Relaxed structures: Ge2SeTe

Biaxial strain was applied to Ge2SeTe in the (0001) plane. Positive strain is tensile. Indices refer to the conventional cell of the ordered crystal (R3m). The atoms and the rest of the lattice relaxed, so that the only stress is the imposed one.

Ge2SeTe (R3m), relaxed in LDA (SIESTA):
{"group": "R3m", "cell": {"a": 3.955, "c": 22.246}, "sites": [["Ge", "3a", 0, 0, 0.1637], ["Ge", "3a", 0, 0, 0.9988], ["Se", "3a", 0, 0, 0.3915], ["Te", "3a", 0, 0, 0.5692]]}

Ge2SeTe (R3m), +1% biaxial strain in the (0001) plane, relaxed in rev-vdW-DF2 (Quantum ESPRESSO):
{"group": "R3m", "cell": {"a": 4.025, "c": 23.126}, "sites": [["Ge", "3a", 0, 0, 0.1667], ["Ge", "3a", 0, 0, 0.9999], ["Se", "3a", 0, 0, 0.3887], ["Te", "3a", 0, 0, 0.568]]}

Ge2SeTe (R3m), +1% biaxial strain in the (0001) plane, relaxed in r2SCAN+rVV10 (VASP):
{"group": "R3m", "cell": {"a": 3.983, "c": 23.578}, "sites": [["Ge", "3a", 0, 0, 0.1692], ["Ge", "3a", 0, 0, 0.9997], ["Se", "3a", 0, 0, 0.3864], ["Te", "3a", 0, 0, 0.568]]}

Ge2SeTe (R3m), +1% biaxial strain in the (0001) plane, relaxed in LDA (SIESTA):
{"group": "R3m", "cell": {"a": 3.993, "c": 22.038}, "sites": [["Ge", "3a", 0, 0, 0.0012], ["Ge", "3a", 0, 0, 0.8363], ["Se", "3a", 0, 0, 0.6087], ["Te", "3a", 0, 0, 0.4306]]}

Ge2SeTe (R3m), +2% biaxial strain in the (0001) plane, relaxed in rev-vdW-DF2 (Quantum ESPRESSO):
{"group": "R3m", "cell": {"a": 4.065, "c": 22.897}, "sites": [["Ge", "3a", 0, 0, 0], ["Ge", "3a", 0, 0, 0.8333], ["Se", "3a", 0, 0, 0.6115], ["Te", "3a", 0, 0, 0.4319]]}

Ge2SeTe (R3m), +2% biaxial strain in the (0001) plane, relaxed in r2SCAN+rVV10 (VASP):
{"group": "R3m", "cell": {"a": 4.022, "c": 23.315}, "sites": [["Ge", "3a", 0, 0, 0.0001], ["Ge", "3a", 0, 0, 0.831], ["Se", "3a", 0, 0, 0.6136], ["Te", "3a", 0, 0, 0.4319]]}

Ge2SeTe (R3m), +2% biaxial strain in the (0001) plane, relaxed in LDA (SIESTA):
{"group": "R3m", "cell": {"a": 4.033, "c": 21.847}, "sites": [["Ge", "3a", 0, 0, 0.1637], ["Ge", "3a", 0, 0, 0.999], ["Se", "3a", 0, 0, 0.3911], ["Te", "3a", 0, 0, 0.5695]]}

Ge2SeTe (R3m), +3% biaxial strain in the (0001) plane, relaxed in rev-vdW-DF2 (Quantum ESPRESSO):
{"group": "R3m", "cell": {"a": 4.105, "c": 22.691}, "sites": [["Ge", "3a", 0, 0, 0.0001], ["Ge", "3a", 0, 0, 0.1667], ["Se", "3a", 0, 0, 0.3884], ["Te", "3a", 0, 0, 0.5681]]}

Ge2SeTe (R3m), +3% biaxial strain in the (0001) plane, relaxed in r2SCAN+rVV10 (VASP):
{"group": "R3m", "cell": {"a": 4.061, "c": 23.077}, "sites": [["Ge", "3a", 0, 0, 0.8312], ["Ge", "3a", 0, 0, 0], ["Se", "3a", 0, 0, 0.6137], ["Te", "3a", 0, 0, 0.4319]]}

Ge2SeTe (R3m), +3% biaxial strain in the (0001) plane, relaxed in LDA (SIESTA):
{"group": "R3m", "cell": {"a": 4.072, "c": 21.651}, "sites": [["Ge", "3a", 0, 0, 0.1637], ["Ge", "3a", 0, 0, 0.9991], ["Se", "3a", 0, 0, 0.3909], ["Te", "3a", 0, 0, 0.5695]]}

Ge2SeTe (R3m), +3% biaxial strain in the (0001) plane, other dimensions held, relaxed in rev-vdW-DF2 (Quantum ESPRESSO):
{"group": "R3m", "cell": {"a": 4.105, "c": 23.35}, "sites": [["Ge", "3a", 0, 0, 0.0004], ["Ge", "3a", 0, 0, 0.1681], ["Se", "3a", 0, 0, 0.3873], ["Te", "3a", 0, 0, 0.5675]]}

Ge2SeTe (R3m), +3% biaxial strain in the (0001) plane, other dimensions held, relaxed in r2SCAN+rVV10 (VASP):
{"group": "R3m", "cell": {"a": 4.061, "c": 23.854}, "sites": [["Ge", "3a", 0, 0, 0.8295], ["Ge", "3a", 0, 0, 0.9997], ["Se", "3a", 0, 0, 0.615], ["Te", "3a", 0, 0, 0.4325]]}

Ge2SeTe (R3m), +3% biaxial strain in the (0001) plane, other dimensions held, relaxed in LDA (SIESTA):
{"group": "R3m", "cell": {"a": 4.072, "c": 22.25}, "sites": [["Ge", "3a", 0, 0, 0.165], ["Ge", "3a", 0, 0, 0.9996], ["Se", "3a", 0, 0, 0.39], ["Te", "3a", 0, 0, 0.5687]]}
